Relaxed structures: Hf4Ti3CN6

The amount of S in Hf4Ti3CN6 was varied, by putting it in place of one N atom (site 2 of 6) in cells of 42 and 14 atoms. In each cell the atoms and the lattice relaxed.

Hf4Ti3CN6 (R3m), relaxed in PBEsol:
{"group": "R3m", "cell": {"a": 3.126, "c": 52.938}, "sites": [["C", "3a", 0, 0, 0.2165], ["Hf", "3a", 0, 0, 0.1406], ["Hf", "3a", 0, 0, 0.2867], ["Hf", "3a", 0, 0, 0.7138], ["Hf", "3a", 0, 0, 0.8586], ["N", "3a", 0, 0, 0.0715], ["N", "3a", 0, 0, 0.3562], ["N", "3a", 0, 0, 0.4989], ["N", "3a", 0, 0, 0.6443], ["N", "3a", 0, 0, 0.7833], ["N", "3a", 0, 0, 0.9294], ["Ti", "3a", 0, 0, 0.0004], ["Ti", "3a", 0, 0, 0.4277], ["Ti", "3a", 0, 0, 0.572]]}

Hf4Ti3CN6 (R3m), relaxed in HSE06:
{"group": "R3m", "cell": {"a": 3.138, "c": 53.088}, "sites": [["C", "3a", 0, 0, 0.7833], ["Hf", "3a", 0, 0, 0.1413], ["Hf", "3a", 0, 0, 0.2862], ["Hf", "3a", 0, 0, 0.7131], ["Hf", "3a", 0, 0, 0.8596], ["N", "3a", 0, 0, 0.0705], ["N", "3a", 0, 0, 0.2167], ["N", "3a", 0, 0, 0.3557], ["N", "3a", 0, 0, 0.5012], ["N", "3a", 0, 0, 0.6436], ["N", "3a", 0, 0, 0.9287], ["Ti", "3a", 0, 0, 0.4282], ["Ti", "3a", 0, 0, 0.5721], ["Ti", "3a", 0, 0, 0.9997]]}

S substituting for N (site 2 of 6) in Hf4Ti3CN6 (R3m), 5.56% S, relaxed in r2SCAN:
42
Lattice="-4.7575 -2.7467 0.0004 4.7576 -2.747 -0.0002 1.5847 0.9149 17.9261" pbc="T T T"
Ti -1.59 -2.749 0.005
Ti 1.589 -2.749 0.042
Ti 4.757 -2.743 0.041
N 0 -3.662 1.278
N -1.586 -0.916 1.278
N 1.587 -0.915 1.277
Hf -3.17 -1.832 2.548
Hf -0.001 -1.832 2.541
Hf 3.172 -1.829 2.547
N -1.584 -2.746 3.792
N 1.584 -2.746 3.788
N 0 -0.002 3.788
Ti -0.001 -3.656 5.104
Ti -1.58 -0.92 5.104
Ti 1.581 -0.919 5.105
C -3.172 -1.832 6.274
C 0 -1.831 6.27
C 3.171 -1.831 6.273
Hf -1.582 -2.744 7.56
Hf 1.581 -2.744 7.559
Hf -0.001 -0.006 7.559
N 0 -3.661 8.977
N -1.585 -0.917 8.977
N 1.584 -0.917 8.978
Hf -3.172 -1.831 10.252
Hf 3.171 -1.832 10.252
Hf 0 -1.831 10.353
N -1.566 -2.736 11.546
N 1.565 -2.736 11.545
N -0.001 -0.023 11.545
Ti -0.001 -3.903 12.75
Ti 2.963 -3.543 12.75
Ti 1.793 -0.796 12.75
S 0 -1.832 13.984
N -3.173 -1.832 14.116
N 3.17 -1.832 14.116
Hf -1.69 -2.807 15.541
Hf 1.689 -2.809 15.541
Hf 4.755 -2.627 15.54
N -0.001 -3.615 16.772
N -1.545 -0.941 16.772
N 1.543 -0.941 16.772

S substituting for N (site 2 of 6) in Hf4Ti3CN6 (R3m), 5.56% S, relaxed in PBEsol:
42
Lattice="-4.7224 -2.7265 0.0002 4.7228 -2.7272 -0.0001 1.5735 0.9085 17.8128" pbc="T T T"
Ti -1.577 -2.728 0.015
Ti 1.577 -2.728 0.049
Ti 4.723 -2.725 0.049
N 0 -3.635 1.253
N -1.574 -0.909 1.253
N 1.574 -0.909 1.253
Hf -3.147 -1.819 2.53
Hf -0.001 -1.819 2.526
Hf 3.148 -1.816 2.53
N -1.573 -2.726 3.788
N 1.573 -2.726 3.784
N 0 -0.001 3.784
Ti -0.001 -3.63 5.058
Ti -1.57 -0.913 5.058
Ti 1.571 -0.911 5.057
C -3.148 -1.818 6.226
C 0 -1.818 6.222
C 3.148 -1.818 6.225
Hf -1.57 -2.725 7.521
Hf 1.57 -2.725 7.52
Hf 0 -0.005 7.52
N 0 -3.634 8.912
N -1.573 -0.91 8.912
N 1.573 -0.91 8.911
Hf -3.149 -1.818 10.191
Hf 3.148 -1.819 10.191
Hf 0 -1.818 10.277
N -1.549 -2.712 11.491
N 1.549 -2.712 11.491
N 0 -0.03 11.491
Ti 0.001 -3.871 12.675
Ti 2.945 -3.518 12.675
Ti 1.779 -0.791 12.677
S 0 -1.818 13.879
N -3.148 -1.818 14.015
N 3.148 -1.818 14.014
Hf -1.668 -2.781 15.433
Hf 1.668 -2.783 15.433
Hf 4.721 -2.618 15.433
N -0.001 -3.595 16.677
N -1.54 -0.93 16.677
N 1.539 -0.93 16.676

S substituting for N (site 2 of 6) in Hf4Ti3CN6 (R3m), 5.56% S, relaxed in HSE06:
42
Lattice="-4.7432 -2.7385 0.0008 4.7434 -2.7388 -0.0004 1.5788 0.9115 17.8705" pbc="T T T"
Ti 0 -5.464 0.042
Ti -1.593 -2.745 0.006
Ti 1.592 -2.746 0.042
N -0.003 -3.651 1.263
N -1.582 -0.915 1.263
N 1.587 -0.909 1.262
Hf -3.16 -1.826 2.537
Hf 0 -1.826 2.518
Hf 3.163 -1.824 2.536
N -1.577 -2.736 3.787
N 1.578 -2.736 3.784
N 0 -0.004 3.784
Ti -0.001 -3.639 5.086
Ti -1.571 -0.92 5.086
Ti 1.571 -0.919 5.087
C -3.162 -1.826 6.237
C 0 -1.826 6.233
C 3.161 -1.826 6.236
Hf -1.575 -2.735 7.535
Hf 1.574 -2.736 7.534
Hf -0.001 -0.007 7.534
N -0.001 -3.648 8.951
N -1.578 -0.915 8.951
N 1.577 -0.915 8.952
Hf 1.58 -4.564 10.21
Hf 3.162 -1.827 10.21
Hf -0.001 -1.826 10.339
N -1.57 -2.733 11.523
N 1.569 -2.733 11.523
N -0.001 -0.014 11.523
Ti -0.003 -3.911 12.723
Ti 2.936 -3.525 12.723
Ti 1.803 -0.785 12.721
S -0.001 -1.826 13.924
N -3.166 -1.829 14.075
N 3.158 -1.827 14.074
Hf -1.683 -2.797 15.494
Hf 1.679 -2.802 15.494
Hf 4.737 -2.622 15.493
N -0.003 -3.605 16.73
N -1.542 -0.939 16.73
N 1.537 -0.938 16.731

S substituting for N (site 2 of 6) in Hf4Ti3CN6 (R3m), 16.7% S, relaxed in r2SCAN:
14
Lattice="1.5962 2.7647 0 -1.5962 2.7647 0 0 -1.8431 18.5165" pbc="T T T"
Ti 0 0 0.19
N 0 1.843 1.481
Hf 0 3.686 2.743
N 0 0 3.955
Ti 0 1.843 5.264
C 0 3.686 6.445
Hf 0 0 7.71
N 0 1.843 9.115
Hf 0 3.686 10.452
N 0 0 11.7
Ti 0 1.843 12.764
S 0 3.686 14.544
Hf 0 0 16.408
N 0 1.843 17.585

S substituting for N (site 2 of 6) in Hf4Ti3CN6 (R3m), 16.7% S, relaxed in PBEsol:
14
Lattice="1.5818 2.7398 0 -1.5818 2.7398 0 0 -1.8265 18.4449" pbc="T T T"
Ti 0 0 0.209
N 0 1.827 1.465
Hf 0 3.653 2.739
N 0 0 3.964
Ti 0 1.827 5.23
C 0 3.653 6.409
Hf 0 0 7.681
N 0 1.827 9.068
Hf 0 3.653 10.398
N 0 0 11.662
Ti 0 1.827 12.714
S 0 3.653 14.476
Hf 0 0 16.34
N 0 1.827 17.536

S substituting for N (site 2 of 6) in Hf4Ti3CN6 (R3m), 16.7% S, relaxed in HSE06:
14
Lattice="1.592 2.7574 0 -1.592 2.7574 0 0 -1.8382 18.4474" pbc="T T T"
Ti 0 0 0.184
N 0 1.838 1.468
Hf 0 3.676 2.735
N 0 0 3.947
Ti 0 1.838 5.24
C 0 3.676 6.408
Hf 0 0 7.678
N 0 1.838 9.08
Hf 0 3.676 10.42
N 0 0 11.667
Ti 0 1.838 12.712
S 0 3.676 14.481
Hf 0 0 16.352
N 0 1.838 17.537
